Relaxed structures from a DFT study of interstitial Pd in GaAs (F-43m)

They can include metastable forms and reference structures, such as a clean host or a free molecule. Learned potentials proposed many of the starting structures, and made any amorphous part.

A periodic cell (As64Ga64Pd, charge +2), relaxed in r2SCAN:
129
Lattice="-11.336 0 11.336 0 11.336 11.336 -11.336 11.336 0" pbc="T T T"
Ga -2.834 2.839 0.004
Ga -5.664 2.839 2.836
As -9.825 9.925 4.081
As -4.242 4.252 4.249
As -7.058 7.033 4.225
As -12.774 12.75 4.229
Ga -8.383 8.531 5.602
Ga -5.675 0.009 5.675
Ga -8.498 2.838 5.677
Ga -2.829 2.858 5.676
Ga -5.646 5.664 5.685
Ga -11.354 11.455 5.683
Pd -10.806 9.081 6.194
As -7.079 4.257 7.089
As -9.89 6.966 7.107
As -4.241 7.091 7.085
As -7.053 9.925 7.088
As -15.605 12.787 7.08
As -9.909 12.786 7.099
As -12.75 15.6 7.087
As -12.926 9.93 7.18
Ga -8.498 0.012 8.506
Ga -11.327 2.838 8.506
Ga -5.672 2.86 8.521
Ga -2.829 5.685 8.508
Ga -17.01 8.522 8.502
Ga -5.644 8.511 8.506
Ga -8.514 11.321 8.49
Ga -11.331 14.215 8.513
Ga -5.676 14.167 8.501
Ga -8.432 5.66 8.578
Ga -11.406 8.537 8.62
Ga -14.22 11.486 8.587
As -9.915 4.254 9.927
As -12.776 7.034 9.944
As -15.58 9.925 9.925
As -4.24 9.925 9.922
As -7.093 12.739 9.911
As -18.417 12.759 9.924
As -15.579 15.6 9.926
As -9.908 15.6 9.925
As -12.746 18.427 9.919
As -7.054 7.112 9.95
As -9.917 9.926 9.951
As -12.722 12.797 9.963
Ga -11.33 0.011 11.33
Ga -8.485 2.859 11.335
Ga -17.005 5.683 11.334
Ga -19.839 8.522 11.331
Ga -14.163 8.522 11.346
Ga -2.833 8.506 11.331
Ga -5.673 11.335 11.332
Ga -16.997 11.367 11.347
Ga -8.502 14.167 11.328
Ga -11.34 17.006 11.329
Ga -11.32 5.663 11.36
Ga -8.5 8.51 11.361
Ga -11.327 11.347 11.367
Ga -14.171 14.21 11.366
Ga -16.984 17.017 11.358
As -21.26 12.788 12.736
As -4.256 12.752 12.748
As -7.076 15.577 12.74
As -9.909 18.408 12.724
As -12.753 21.261 12.735
As -12.757 4.252 12.762
As -15.584 7.09 12.756
As -9.919 7.09 12.765
As -18.419 9.926 12.762
As -12.748 9.922 12.763
As -7.083 9.925 12.763
As -15.576 12.758 12.766
As -9.912 12.763 12.762
As -18.414 15.6 12.763
As -12.746 15.607 12.772
As -15.575 18.432 12.766
Ga -19.762 11.484 14.128
Ga -8.514 16.99 14.146
Ga -11.327 19.837 14.114
Ga -11.329 2.858 14.176
Ga -14.163 5.682 14.178
Ga -8.498 5.684 14.177
Ga -16.994 8.523 14.176
Ga -11.331 8.512 14.182
Ga -5.675 8.505 14.171
Ga -14.162 11.342 14.179
Ga -8.5 11.345 14.178
Ga -2.852 11.318 14.154
Ga -16.975 14.209 14.173
Ga -11.34 14.17 14.17
Ga -14.152 17.038 14.189
As -12.748 7.095 15.593
As -15.579 9.923 15.592
As -9.915 9.928 15.593
As -18.379 12.797 15.619
As -12.749 12.755 15.591
As -7.08 12.761 15.591
As -21.255 15.601 15.592
As -15.568 15.607 15.596
As -9.909 15.569 15.576
As -18.421 18.426 15.595
As -12.727 18.45 15.611
As -15.605 21.26 15.586
Ga -11.332 5.687 17.01
Ga -14.16 8.513 17.01
Ga -8.502 8.513 17.008
Ga -16.974 11.348 17.014
Ga -11.331 11.345 17.009
Ga -19.832 14.213 17.01
Ga -14.169 14.171 17
Ga -17.012 17.005 17.002
Ga -11.339 16.965 16.998
Ga -14.226 19.837 17.012
As -12.748 9.929 18.425
As -15.577 12.764 18.428
As -9.914 12.759 18.426
As -18.418 15.599 18.433
As -12.761 15.571 18.43
As -21.251 18.433 18.426
As -15.615 18.409 18.431
As -18.422 21.266 18.424
Ga -11.333 8.514 19.839
Ga -14.162 11.346 19.84
Ga -19.835 17.024 19.843
Ga -14.193 16.991 19.825
As -12.749 12.762 21.26
As -15.599 15.579 21.262
As -18.416 18.437 21.26
As -21.252 21.266 21.255

A periodic cell (As64Ga64Pd, charge +1, net moment 1 μB), relaxed in r2SCAN:
129
Lattice="-11.336 0 11.336 0 11.336 11.336 -11.336 11.336 0" pbc="T T T"
Ga -5.579 5.599 0.027
Ga -8.494 8.512 0.037
Ga -5.654 2.832 2.82
Ga -8.494 5.67 2.833
Ga -11.336 8.507 2.838
Ga -5.663 8.5 2.836
Ga -8.503 11.342 2.84
As -4.247 4.245 4.245
As -7.081 7.084 4.249
As -12.747 12.742 4.243
As -9.917 9.918 4.252
Ga -5.573 0.045 5.564
Ga -0.029 5.601 5.57
Ga -8.493 2.84 5.661
Ga -2.822 2.832 5.65
Ga -11.329 5.668 5.665
Ga -5.662 5.666 5.66
Ga -14.146 8.496 5.666
Ga -8.499 8.501 5.667
Ga -2.837 8.5 5.662
Ga -11.334 11.331 5.666
Ga -5.668 11.336 5.666
Ga -8.499 14.148 5.667
As -7.08 4.252 7.078
As -9.916 7.084 7.082
As -4.251 7.084 7.079
As -12.75 9.917 7.088
As -7.084 9.918 7.082
As -9.924 12.746 7.087
As -15.573 12.755 7.078
As -12.754 15.58 7.077
Ga -8.496 0.047 8.493
Ga -11.339 2.841 8.501
Ga -5.663 2.841 8.491
Ga -14.146 5.666 8.5
Ga -8.499 5.669 8.497
Ga -2.835 5.671 8.491
Ga -11.332 8.5 8.501
Ga -5.668 8.502 8.497
Ga -0.039 8.512 8.492
Ga -16.891 8.571 8.497
Ga -14.162 11.341 8.495
Ga -8.503 11.331 8.5
Ga -2.843 11.344 8.5
Ga -11.349 14.158 8.491
Ga -5.672 14.15 8.498
Ga -8.557 16.88 8.538
As -9.917 4.252 9.914
As -12.748 7.086 9.922
As -7.084 7.084 9.914
As -9.919 9.916 9.917
As -4.255 9.919 9.914
As -7.091 12.747 9.921
As -18.419 12.777 9.921
As -12.76 12.751 9.925
As -15.584 15.588 9.91
As -12.771 18.423 9.92
As -15.57 9.953 9.967
As -9.973 15.553 9.972
Ga -8.504 2.842 11.336
Ga -11.333 5.664 11.33
Ga -5.667 5.669 11.326
Ga -14.157 8.496 11.345
Ga -8.503 8.5 11.329
Ga -2.841 8.508 11.333
Ga -11.335 11.335 11.332
Ga -5.67 11.332 11.331
Ga -14.175 14.179 11.338
Ga -8.495 14.158 11.348
Ga -17.023 11.368 11.356
Ga -11.362 17.033 11.359
As -12.749 4.243 12.746
As -9.925 7.086 12.745
As -7.091 9.919 12.747
As -21.25 12.738 12.737
As -4.245 12.742 12.744
As -18.419 15.587 12.743
As -15.587 18.418 12.744
As -12.735 21.245 12.732
As -15.573 7.08 12.761
As -18.416 9.932 12.774
As -12.756 9.927 12.754
As -15.591 12.771 12.765
As -9.928 12.752 12.757
As -12.769 15.593 12.766
As -7.079 15.58 12.753
As -9.922 18.423 12.769
Ga -11.333 2.812 14.143
Ga -8.504 5.666 14.142
Ga -5.67 8.497 14.143
Ga -2.807 11.331 14.139
Ga -14.165 5.658 14.161
Ga -11.347 8.498 14.155
Ga -14.175 11.346 14.172
Ga -8.5 11.342 14.159
Ga -17.01 14.189 14.183
Ga -11.341 14.179 14.173
Ga -14.187 17.014 14.183
As -15.551 21.224 15.548
As -12.765 7.081 15.569
As -15.586 9.92 15.584
As -9.967 9.954 15.569
As -18.419 12.75 15.585
As -12.768 12.771 15.589
As -7.081 12.758 15.568
As -21.234 15.551 15.553
As -15.611 15.611 15.608
As -9.912 15.587 15.582
As -18.431 18.422 15.556
As -12.746 18.417 15.584
Ga -8.504 8.567 16.89
Ga -11.359 11.368 17.02
Ga -14.186 14.189 17.007
Ga -17.038 17.034 17.034
As -12.776 9.932 18.415
As -15.588 12.752 18.417
As -9.923 12.777 18.416
As -18.432 15.555 18.427
As -12.747 15.587 18.416
As -21.407 18.365 18.395
As -15.558 18.421 18.427
As -18.372 21.409 18.373
Pd -19.187 19.167 19.188
As -12.74 12.739 21.248
As -15.557 15.553 21.231
As -21.228 21.235 21.227
As -18.401 18.364 21.403
Ga -22.647 22.654 22.643
Ga -14.148 14.149 22.665

A periodic cell (As64Ga64Pd), relaxed in r2SCAN:
129
Lattice="-11.336 0 11.336 0 11.336 11.336 -11.336 11.336 0" pbc="T T T"
Ga -5.593 5.592 0.03
Ga -8.488 8.493 0.028
Ga -8.498 5.668 2.83
Ga -11.337 8.501 2.841
Ga -5.668 8.499 2.83
Ga -8.502 11.338 2.843
As -4.244 4.244 4.243
As -7.08 7.08 4.248
As -12.747 12.745 4.239
As -9.92 9.919 4.256
Ga -5.595 0.028 5.594
Ga -0.031 5.592 5.592
Ga -8.498 2.828 5.668
Ga -11.324 5.662 5.664
Ga -5.661 5.661 5.661
Ga -14.152 8.495 5.666
Ga -8.499 8.499 5.664
Ga -2.83 8.499 5.668
Ga -11.336 11.335 5.668
Ga -5.663 11.325 5.663
Ga -14.164 14.163 5.659
Ga -8.495 14.153 5.666
As -7.08 4.249 7.08
As -9.915 7.084 7.083
As -4.249 7.081 7.079
As -12.75 9.918 7.086
As -7.083 9.914 7.083
As -15.574 12.759 7.077
As -9.919 12.75 7.086
As -12.76 15.574 7.077
Ga -8.489 0.028 8.487
Ga -11.338 2.843 8.5
Ga -5.669 2.829 8.496
Ga -14.155 5.668 8.494
Ga -8.499 5.665 8.498
Ga -2.831 5.668 8.497
Ga -11.332 8.501 8.501
Ga -5.665 8.498 8.498
Ga -0.029 8.493 8.486
Ga -14.159 11.348 8.498
Ga -8.501 11.332 8.5
Ga -2.844 11.339 8.501
Ga -11.345 14.162 8.498
Ga -5.668 14.154 8.494
Ga -8.547 16.904 8.546
Ga -16.906 8.546 8.551
As -9.92 4.257 9.919
As -12.751 7.087 9.918
As -7.084 7.083 9.914
As -9.918 9.919 9.918
As -4.257 9.919 9.919
As -7.087 12.75 9.918
As -18.423 12.766 9.927
As -12.752 12.756 9.924
As -15.583 15.581 9.906
As -12.766 18.424 9.925
As -15.558 9.963 9.958
As -9.961 15.563 9.959
Ga -8.501 2.843 11.337
Ga -11.337 5.669 11.336
Ga -5.664 5.662 11.323
Ga -14.163 8.498 11.344
Ga -8.502 8.501 11.331
Ga -2.842 8.501 11.336
Ga -11.336 11.335 11.336
Ga -5.669 11.336 11.335
Ga -14.173 14.175 11.339
Ga -8.498 14.164 11.343
Ga -17.016 11.358 11.357
Ga -11.357 17.021 11.357
As -12.747 4.24 12.747
As -9.919 7.087 12.749
As -7.087 9.919 12.749
As -21.245 12.732 12.731
As -4.24 12.745 12.747
As -18.415 15.588 12.747
As -15.588 18.413 12.744
As -12.732 21.245 12.731
As -15.575 7.078 12.76
As -18.423 9.931 12.767
As -12.756 9.923 12.754
As -15.589 12.768 12.766
As -9.925 12.758 12.751
As -12.767 15.591 12.765
As -7.078 15.575 12.759
As -9.926 18.424 12.765
Ga -22.663 14.144 14.145
Ga -14.146 22.66 14.145
Ga -14.164 5.661 14.164
Ga -8.495 5.668 14.153
Ga -11.346 8.499 14.161
Ga -5.668 8.494 14.152
Ga -14.173 11.34 14.172
Ga -8.5 11.348 14.157
Ga -17.004 14.187 14.185
Ga -11.34 14.175 14.171
Ga -5.66 14.163 14.163
Ga -14.185 17.006 14.184
As -12.761 7.078 15.573
As -15.581 9.909 15.581
As -9.961 9.964 15.556
As -18.414 12.747 15.587
As -12.769 12.769 15.587
As -7.078 12.759 15.573
As -21.235 15.554 15.554
As -15.617 15.62 15.615
As -9.907 15.581 15.582
As -18.435 18.435 15.562
As -12.745 18.413 15.588
As -15.557 21.234 15.556
Ga -8.553 8.548 16.905
Ga -11.359 11.359 17.014
Ga -14.187 14.187 17.002
Ga -17.044 17.045 17.042
As -12.768 9.932 18.422
As -15.589 12.748 18.413
As -9.93 12.766 18.422
As -18.432 15.562 18.43
As -12.749 15.588 18.413
As -21.402 18.38 18.363
As -15.563 18.435 18.432
As -18.375 21.394 18.37
Pd -19.151 19.139 19.153
As -12.731 12.732 21.244
As -15.554 15.554 21.234
As -21.218 21.22 21.216
As -18.366 18.378 21.402
Ga -22.637 22.636 22.637
Ga -14.145 14.144 22.662

A periodic cell (As27Ga27Pd, charge +2), relaxed in r2SCAN with forces of up to 0.13 eV/Å left:
55
Lattice="-8.502 0 8.502 0 8.502 8.502 -8.502 8.502 0" pbc="T T T"
Ga -8.53 5.73 2.82
As -4.31 4.294 4.218
As -7.123 7.137 4.237
As -9.948 9.925 4.19
Ga -2.827 2.917 5.528
Ga -5.704 5.731 5.645
Ga -8.555 8.556 5.66
As -7.108 4.278 7.042
As -9.943 7.06 7.049
As -4.263 7.121 7.041
As -7.071 9.924 7.048
As -9.904 12.914 6.989
As -12.897 9.867 7.051
Pd -10.703 10.704 7.894
Ga -8.384 11.475 8.387
Ga -5.713 2.876 8.459
Ga -8.525 5.677 8.465
Ga -2.84 5.744 8.457
Ga -11.408 8.376 8.485
Ga -5.665 8.527 8.468
As -9.94 4.257 9.881
As -12.822 7.051 9.942
As -7.062 7.055 9.859
As -15.609 9.929 9.876
As -4.266 9.934 9.885
As -12.726 12.741 9.852
As -7.099 12.793 9.931
As -9.923 15.619 9.88
As -9.957 9.828 10.043
Ga -8.526 2.849 11.278
Ga -5.64 5.647 11.259
Ga -11.332 5.675 11.307
Ga -8.412 8.457 11.311
Ga -2.852 8.519 11.28
Ga -14.204 8.555 11.317
Ga -5.672 11.35 11.296
Ga -11.333 11.373 11.337
As -9.927 7.094 12.707
As -12.753 9.92 12.724
As -7.09 9.928 12.716
As -15.565 12.717 12.681
As -9.913 12.769 12.732
As -12.74 15.552 12.687
Ga -8.398 5.734 14.018
Ga -5.682 8.459 14.039
Ga -11.328 8.53 14.137
Ga -14.156 11.348 14.131
Ga -8.506 11.354 14.138
Ga -11.345 14.164 14.136
As -9.925 9.938 15.549
As -12.763 12.75 15.556
As -15.586 15.596 15.552
Ga -14.181 14.177 16.948
Ga -8.512 8.531 16.952
Ga -11.349 11.349 16.97

A periodic cell (As64Ga64Pd), relaxed in r2SCAN with forces of up to 0.14 eV/Å left:
129
Lattice="-11.336 0 11.336 0 11.336 11.336 -11.336 11.336 0" pbc="T T T"
Ga -0.032 0.033 0.02
Ga -5.732 5.734 0.056
Pd -7.505 7.501 1.837
As -4.234 4.235 4.238
As -9.906 9.908 4.234
As -12.744 12.746 4.245
As -7.057 7.075 4.344
Ga -5.671 0.004 5.667
Ga -8.498 2.828 5.684
Ga -5.629 5.63 5.681
Ga -11.371 5.699 5.699
Ga -0.003 5.671 5.667
Ga -8.502 8.505 5.681
Ga -2.827 8.5 5.685
Ga -11.322 11.323 5.651
Ga -5.695 11.373 5.698
Ga -14.158 14.159 5.663
As -7.08 4.249 7.09
As -9.922 7.094 7.097
As -4.248 7.083 7.09
As -12.743 9.916 7.073
As -7.093 9.926 7.098
As -9.917 12.746 7.074
As -15.584 12.754 7.081
As -12.753 15.587 7.082
Ga -8.5 0.023 8.492
Ga -11.348 2.849 8.509
Ga -5.667 2.835 8.498
Ga -14.197 5.677 8.525
Ga -8.501 5.67 8.502
Ga -2.836 5.67 8.498
Ga -11.338 8.505 8.506
Ga -5.669 8.503 8.502
Ga -0.021 8.499 8.493
Ga -14.156 11.335 8.486
Ga -8.503 11.342 8.506
Ga -2.846 11.347 8.509
Ga -11.335 14.159 8.488
Ga -5.673 14.197 8.523
As -9.918 4.256 9.921
As -12.751 7.088 9.916
As -7.087 7.089 9.92
As -15.567 9.91 9.897
As -9.921 9.925 9.92
As -4.255 9.921 9.921
As -18.414 12.763 9.912
As -12.753 12.755 9.915
As -7.085 12.754 9.915
As -15.586 15.589 9.914
As -9.909 15.571 9.899
As -12.762 18.416 9.912
Ga -8.501 2.836 11.332
Ga -14.195 2.86 11.332
Ga -11.337 5.672 11.336
Ga -5.667 5.669 11.332
Ga -14.151 8.505 11.331
Ga -8.505 8.507 11.337
Ga -2.835 8.503 11.333
Ga -11.338 11.34 11.335
Ga -5.671 11.34 11.336
Ga -16.964 11.351 11.292
Ga -14.172 14.172 11.332
Ga -8.503 14.154 11.331
Ga -11.353 16.966 11.292
As -12.75 4.251 12.749
As -18.406 10.016 12.725
As -15.584 12.762 12.745
As -4.249 12.754 12.748
As -12.762 15.585 12.744
As -10.016 18.413 12.718
As -15.547 7.109 12.772
As -9.923 7.09 12.754
As -12.753 9.93 12.755
As -7.088 9.925 12.753
As -21.26 12.77 12.756
As -9.927 12.755 12.755
As -18.422 15.591 12.75
As -7.107 15.55 12.772
As -15.589 18.424 12.751
As -12.77 21.263 12.757
Ga -11.34 2.84 14.168
Ga -14.152 5.664 14.168
Ga -8.505 5.671 14.168
Ga -11.34 8.508 14.171
Ga -5.671 8.506 14.169
Ga -16.892 8.577 14.233
Ga -8.507 11.34 14.17
Ga -2.841 11.342 14.167
Ga -19.841 11.354 14.165
Ga -14.163 11.358 14.164
Ga -17.005 14.173 14.165
Ga -11.354 14.167 14.161
Ga -5.664 14.153 14.167
Ga -8.572 16.897 14.235
Ga -14.172 17.006 14.165
Ga -11.352 19.843 14.164
As -12.753 7.092 15.591
As -9.924 9.926 15.588
As -15.552 9.984 15.647
As -18.43 12.77 15.585
As -12.761 12.766 15.591
As -7.09 12.755 15.59
As -21.258 15.592 15.586
As -15.591 15.593 15.582
As -9.98 15.557 15.645
As -18.424 18.425 15.586
As -12.768 18.432 15.585
As -15.591 21.261 15.586
Ga -8.506 8.507 17.001
Ga -11.342 11.344 17.002
Ga -19.841 14.176 17.003
Ga -14.181 14.184 17.011
Ga -17.007 17.008 17.001
Ga -14.176 19.841 17.002
As -12.759 9.934 18.425
As -15.595 12.778 18.438
As -9.931 12.763 18.425
As -18.423 15.588 18.414
As -12.777 15.601 18.44
As -21.263 18.429 18.418
As -15.588 18.425 18.415
As -18.428 21.266 18.417
Ga -19.842 17 19.816
Ga -17.002 19.843 19.816
As -18.447 18.448 21.209
As -21.316 21.318 21.217
As -12.773 12.775 21.258
As -15.631 15.633 21.294
Ga -19.911 19.912 22.556

A periodic cell (As64Ga64Pd), relaxed in r2SCAN:
129
Lattice="-11.336 0 11.336 0 11.336 11.336 -11.336 11.336 0" pbc="T T T"
Ga -5.661 2.846 2.825
Ga -8.495 5.683 2.826
As -4.247 4.275 4.232
As -7.066 7.101 4.23
As -9.92 9.929 4.234
As -12.752 12.763 4.232
Ga -2.811 2.872 5.637
Ga -8.473 8.535 5.636
Ga -11.344 11.339 5.645
Ga -8.502 2.843 5.666
Ga -5.662 5.683 5.659
Ga -8.525 14.153 5.688
As -9.865 7.062 7.028
As -12.797 9.906 6.965
As -15.624 12.82 7.026
As -7.083 4.265 7.076
As -4.251 7.092 7.088
As -7.07 9.929 7.083
As -9.941 12.737 7.104
As -12.75 15.611 7.084
Ga -11.278 8.395 8.438
Ga -14.289 11.407 8.437
Ga -8.504 0.007 8.499
Ga -11.336 2.84 8.499
Ga -5.681 2.859 8.505
Ga -8.489 5.668 8.507
Ga -2.839 5.672 8.507
Ga -5.67 8.502 8.508
Ga -0.002 8.505 8.502
Ga -8.481 11.339 8.507
Ga -11.34 14.197 8.504
Pd -12.234 10.44 9.399
As -9.916 4.255 9.915
As -12.738 7.054 9.9
As -7.081 7.081 9.929
As -15.626 9.944 9.9
As -4.252 9.922 9.92
As -18.427 12.767 9.914
As -7.068 12.763 9.915
As -12.784 12.874 9.946
As -15.595 15.596 9.927
As -9.918 15.61 9.915
As -12.756 18.425 9.921
As -9.801 9.904 9.957
Ga -11.338 0.005 11.335
Ga -14.171 2.838 11.335
Ga -8.505 2.84 11.336
Ga -16.984 5.696 11.333
Ga -11.341 5.654 11.337
Ga -5.671 5.668 11.34
Ga -19.841 8.506 11.335
Ga -2.84 8.502 11.34
Ga -14.12 8.562 11.283
Ga -17.027 11.341 11.336
Ga -5.67 11.335 11.338
Ga -8.472 14.207 11.31
Ga -11.343 17.008 11.34
Ga -8.485 8.453 11.39
Ga -14.227 14.188 11.39
Ga -11.271 11.406 11.452
As -15.552 7.129 12.716
As -7.068 15.612 12.747
As -12.757 4.254 12.754
As -9.937 7.066 12.776
As -18.427 9.925 12.752
As -12.734 9.943 12.79
As -7.081 9.916 12.761
As -15.615 12.74 12.78
As -21.258 12.761 12.751
As -9.861 12.819 12.788
As -4.251 12.754 12.75
As -18.426 15.589 12.759
As -12.763 15.595 12.76
As -15.593 18.422 12.757
As -9.924 18.428 12.751
As -12.756 21.258 12.752
Ga -14.17 5.695 14.149
Ga -16.983 8.514 14.146
Ga -11.34 2.843 14.164
Ga -11.338 8.504 14.19
Ga -5.672 8.503 14.172
Ga -19.84 11.341 14.164
Ga -14.17 11.339 14.19
Ga -8.486 11.338 14.178
Ga -2.839 11.335 14.169
Ga -17.025 14.169 14.189
Ga -11.341 14.193 14.179
Ga -19.844 16.993 14.186
Ga -14.177 17.004 14.171
Ga -11.344 19.839 14.17
As -12.754 7.088 15.591
As -15.588 9.924 15.59
As -9.913 9.929 15.589
As -18.436 12.751 15.6
As -12.75 12.765 15.591
As -7.082 12.77 15.583
As -21.26 15.581 15.598
As -15.595 15.589 15.59
As -9.913 15.6 15.583
As -18.426 18.422 15.589
As -12.765 18.418 15.581
As -15.597 21.252 15.581
Ga -11.337 5.676 17.001
Ga -14.17 8.505 17.005
Ga -8.504 8.506 17.004
Ga -16.999 11.339 17.003
Ga -11.335 11.342 17.003
Ga -5.677 11.339 16.986
Ga -14.172 14.175 17.004
Ga -17.024 16.992 17.008
Ga -11.343 17.003 16.988
Ga -14.227 19.789 16.985
As -12.753 9.924 18.42
As -15.587 12.759 18.422
As -9.919 12.761 18.419
As -18.435 15.579 18.424
As -12.751 15.59 18.414
As -21.256 18.427 18.42
As -15.614 18.401 18.437
As -18.425 21.266 18.414
Ga -14.171 11.34 19.837
Ga -17 14.179 19.838
Ga -19.837 17.013 19.837
Ga -14.173 16.989 19.839
Ga -17.026 19.842 19.838
As -12.754 12.759 21.253
As -15.59 15.591 21.256
As -18.427 18.426 21.255
As -21.256 21.261 21.253

A periodic cell (As27Ga27Pd), relaxed in r2SCAN with forces of up to 0.20 eV/Å left:
55
Lattice="-8.502 0 8.502 0 8.502 8.502 -8.502 8.502 0" pbc="T T T"
Ga -2.826 0.055 2.82
Ga -5.65 2.883 2.818
Ga -5.726 8.493 2.878
As -4.234 4.288 4.245
As -9.919 9.975 4.243
As -7.133 7.078 4.296
Ga -8.498 2.867 5.63
Ga -11.357 5.719 5.641
Ga -5.675 0.041 5.653
Ga -2.828 2.876 5.672
Ga -5.625 5.688 5.695
Ga -8.525 8.586 5.699
Pd -8.853 5.362 5.949
As -4.23 7.134 7.092
As -12.757 9.95 7.076
As -7.07 9.977 7.092
As -9.913 12.791 7.087
As -6.951 4.24 7.159
As -9.974 7.262 7.155
Ga -8.508 0.046 8.478
Ga -11.316 2.892 8.477
Ga -14.17 5.702 8.484
Ga -8.479 5.724 8.515
Ga -2.827 5.703 8.502
Ga -5.65 8.557 8.498
Ga -8.505 11.372 8.504
Ga -11.428 8.567 8.575
Ga -14.132 11.291 8.571
As -9.907 4.304 9.905
As -7.062 7.142 9.916
As -15.603 9.926 9.946
As -9.92 9.934 9.914
As -4.228 9.979 9.902
As -12.759 12.786 9.914
As -7.075 12.789 9.902
As -9.919 15.642 9.899
As -12.792 7.099 9.958
Ga -8.507 2.888 11.33
Ga -11.319 5.702 11.335
Ga -5.66 5.716 11.331
Ga -8.489 8.538 11.336
Ga -11.433 11.265 11.273
Ga -8.532 14.182 11.29
As -10.019 12.726 12.575
As -7.068 9.968 12.732
As -15.577 12.796 12.744
As -12.75 15.648 12.736
As -9.908 7.124 12.751
As -12.79 9.913 12.767
Ga -8.494 5.704 14.165
Ga -11.319 8.539 14.173
Ga -14.166 11.387 14.171
As -9.906 9.971 15.563
As -12.743 12.805 15.571
As -15.584 15.628 15.579

A periodic cell (As64Ga64Pd, charge +1, net moment 1 μB), relaxed in r2SCAN:
129
Lattice="-11.336 0 11.336 0 11.336 11.336 -11.336 11.336 0" pbc="T T T"
Ga -2.835 2.837 0.002
Ga -5.666 2.837 2.834
As -9.841 9.962 4.09
As -4.246 4.254 4.248
As -7.064 7.046 4.227
As -12.776 12.761 4.227
Ga -8.403 8.519 5.613
Ga -5.669 0.006 5.675
Ga -8.498 2.837 5.677
Ga -2.832 2.852 5.673
Ga -5.651 5.665 5.679
Ga -11.35 11.432 5.658
Pd -10.818 9.033 6.184
As -7.073 4.253 7.091
As -9.873 6.949 7.129
As -4.243 7.089 7.086
As -7.06 9.924 7.085
As -15.598 12.782 7.085
As -9.915 12.779 7.09
As -12.75 15.598 7.086
As -12.914 9.963 7.162
Ga -11.327 2.837 8.507
Ga -5.665 2.853 8.517
Ga -2.828 5.68 8.506
Ga -17.004 8.516 8.505
Ga -5.647 8.512 8.503
Ga -19.83 11.347 8.51
Ga -8.518 11.321 8.487
Ga -11.328 14.202 8.506
Ga -5.677 14.165 8.502
Ga -8.419 5.642 8.588
Ga -11.392 8.521 8.6
Ga -14.217 11.465 8.593
As -9.913 4.252 9.932
As -12.776 7.046 9.939
As -15.583 9.927 9.931
As -9.919 9.924 9.944
As -4.243 9.927 9.921
As -7.096 12.741 9.908
As -18.412 12.762 9.928
As -15.577 15.599 9.928
As -9.91 15.598 9.922
As -12.747 18.428 9.92
As -7.051 7.112 9.953
As -12.723 12.796 9.962
Ga -11.329 0.006 11.335
Ga -8.487 2.852 11.339
Ga -17.004 5.674 11.336
Ga -19.835 8.516 11.335
Ga -14.166 8.515 11.346
Ga -2.834 8.507 11.331
Ga -5.674 11.335 11.33
Ga -16.994 11.359 11.347
Ga -8.502 14.165 11.328
Ga -11.335 17.005 11.33
Ga -11.326 5.665 11.353
Ga -8.502 8.511 11.357
Ga -11.326 11.342 11.362
Ga -14.164 14.206 11.366
Ga -16.98 17.015 11.36
As -21.255 12.782 12.741
As -4.257 12.754 12.747
As -7.082 15.581 12.743
As -9.912 18.414 12.731
As -12.756 21.261 12.737
As -12.757 4.255 12.758
As -15.585 7.089 12.755
As -9.919 7.089 12.761
As -18.41 9.927 12.757
As -12.748 9.922 12.762
As -7.083 9.926 12.761
As -15.575 12.763 12.766
As -9.911 12.76 12.761
As -18.412 15.6 12.763
As -12.742 15.609 12.774
As -15.571 18.432 12.769
Ga -19.749 11.465 14.123
Ga -11.32 19.848 14.125
Ga -11.332 2.852 14.171
Ga -14.165 5.678 14.176
Ga -8.498 5.679 14.176
Ga -16.994 8.515 14.174
Ga -11.33 8.508 14.18
Ga -5.673 8.506 14.17
Ga -14.163 11.34 14.178
Ga -8.497 11.344 14.179
Ga -2.849 11.323 14.155
Ga -16.973 14.206 14.177
Ga -11.336 14.167 14.17
Ga -14.144 17.039 14.196
Ga -8.514 16.991 14.151
As -12.748 7.092 15.592
As -15.579 9.922 15.592
As -9.913 9.927 15.593
As -18.378 12.796 15.618
As -12.748 12.754 15.592
As -7.078 12.761 15.594
As -21.254 15.598 15.59
As -15.565 15.61 15.598
As -9.912 15.571 15.579
As -18.42 18.428 15.593
As -12.719 18.457 15.62
As -15.603 21.26 15.584
Ga -11.331 5.681 17.009
Ga -14.161 8.508 17.01
Ga -8.499 8.511 17.009
Ga -16.978 11.342 17.015
Ga -11.331 11.341 17.009
Ga -19.835 14.201 17.012
Ga -14.169 14.167 17.005
Ga -17.01 17.005 17.005
Ga -11.328 16.965 17.011
Ga -14.214 19.848 17.019
As -12.747 9.927 18.427
As -15.579 12.76 18.429
As -9.912 12.758 18.428
As -18.418 15.597 18.43
As -12.76 15.571 18.428
As -21.249 18.431 18.427
As -15.608 18.414 18.428
As -18.418 21.265 18.427
Ga -11.331 8.511 19.841
Ga -14.161 11.344 19.843
Ga -19.832 17.019 19.844
Ga -14.189 16.991 19.826
As -12.746 12.762 21.262
As -15.597 15.581 21.258
As -18.414 18.435 21.262
As -21.249 21.265 21.257
